Magnetic moments of MgCr2F10 (C2)

The starting structure is that of CaCr2F10 (C2), with Ca replaced by Mg.

Method
VASP relaxed the atoms and the lattice in PBE+U, with PBE PAW potentials (F, Mg, Cr_pv), a 520 eV cutoff, Gaussian smearing of 0.05 eV, U = 3.7 eV on Cr d and 5×4×3 k-points along the computed cell's own vectors. r2SCAN was run once at that geometry, with no U, from the same starting spins. Its potential for Cr has the 3p shell in the core. The spins are collinear and spin–orbit coupling is left out, so no moment has an orbital part. An atom's moment is the part within a sphere round it, so the atoms' moments needn't add up to the cell's. In a test, such moments on V to Ni lay typically 0.2 to 0.4 μB from measured ordered moments. In a test, a search of spin orders like the one below ended with antiparallel spins for three in four known antiferromagnets, and with parallel ones for seven in eight ferromagnets.

Computing times, on virtual CPUs of a shared server
Method | k-points | Work | Runs | Total CPU time
PBE+U (VASP) | 5×4×3 | 1 cell of 26 atoms, relaxed | 9 | 16 h
r2SCAN (VASP) | 5×4×3 | 1 cell of 26 atoms, fixed geometry | 1 | 4.2 h
A total includes any relaxation, mostly from another method's geometry, and further runs for band edges, spin states, other properties or references, whose cells and meshes can differ.

The PBE+U formation energy is against the pure elements, each relaxed by the same method but with no U on Cr. It includes the fitted corrections of Wang et al. (2021) that the Materials Project uses: −0.462 eV for each F and −1.999 eV for each Cr. In a test on known compounds, such values lay typically 0.05 eV per atom from measured enthalpies, and over 0.18 in one case of ten. It doesn't show whether the crystal is stable against other compounds.

Structure
The crystal is monoclinic (C2). Its 26-atom cell in extended XYZ format, in Å:
26
Lattice="-4.2526 3.0675 0.0872 -1.0795 3.0675 -6.7309 -4.2526 -9.2026 0.0872" pbc="T T T"
F -4.546 -6.253 -4.158
F -5.039 -3.185 -2.398
F -3.56 -2.847 -5.831
F -6.025 -5.914 -0.726
F -6.919 -5.693 -3.235
F -4.253 -3.635 0.087
F -7.983 -4.353 -1.119
F -5.854 -4.353 -5.351
F -3.167 -4.847 -1.713
F -6.417 -1.78 -4.844
F -4.546 -0.118 -4.158
F -5.039 2.95 -2.398
F -3.56 3.288 -5.831
F -1.772 -2.847 -0.813
F -2.666 -2.625 -3.322
F -4.253 2.5 0.087
F -3.731 -1.285 -1.206
F -5.854 1.782 -5.351
F -3.167 1.288 -1.713
F -2.165 1.288 -4.931
Mg -4.253 -5.96 0.087
Mg -4.253 0.175 0.087
Cr -3.469 -3.069 -1.631
Cr -6.116 -6.136 -4.926
Cr -3.469 3.066 -1.631
Cr -6.116 -0.001 -4.926

Spin moments in μB, in the same order of atoms:
PBE+U: −0.03 −0.03 0.00 0.00 0.00 0.00 0.00 0.00 −0.02 0.02 0.03 0.03 0.00 0.00 0.00 0.00 0.00 0.00 0.02 −0.02 0.00 0.00 2.02 2.02 −2.02 −2.02
r2SCAN: −0.03 −0.03 0.00 0.00 0.00 0.00 0.00 0.01 −0.02 0.01 0.03 0.03 0.00 0.00 0.00 0.00 0.00 −0.01 0.02 −0.02 0.00 0.00 1.96 1.96 −1.96 −1.96

Results
Net spin moment of the 26-atom cell: PBE+U gives 0.00 μB, r2SCAN gives 0.00 μB
Formation energy: PBE+U gives −2.899 eV/atom
Volume: PBE+U gives 13.55 Å³ per atom

In PBE+U the state given has antiparallel spins that cancel, and a gap at the computed k-points. Its spins started with sizes of 4 μB on Cr. The cell was doubled to hold this order. The crystal was first relaxed from a start with parallel spins, and two other patterns of signs were then tried at that geometry. The lower lay 2 meV per atom of Cr below the first state, so it was relaxed in its turn and is the one given. The first had parallel spins, with a net moment of 8.00 μB for this cell. So small a difference leaves the true order open. The relaxation kept the symmetry of the atoms and their starting spins. Any distortions of under 0.02 Å were then averaged out.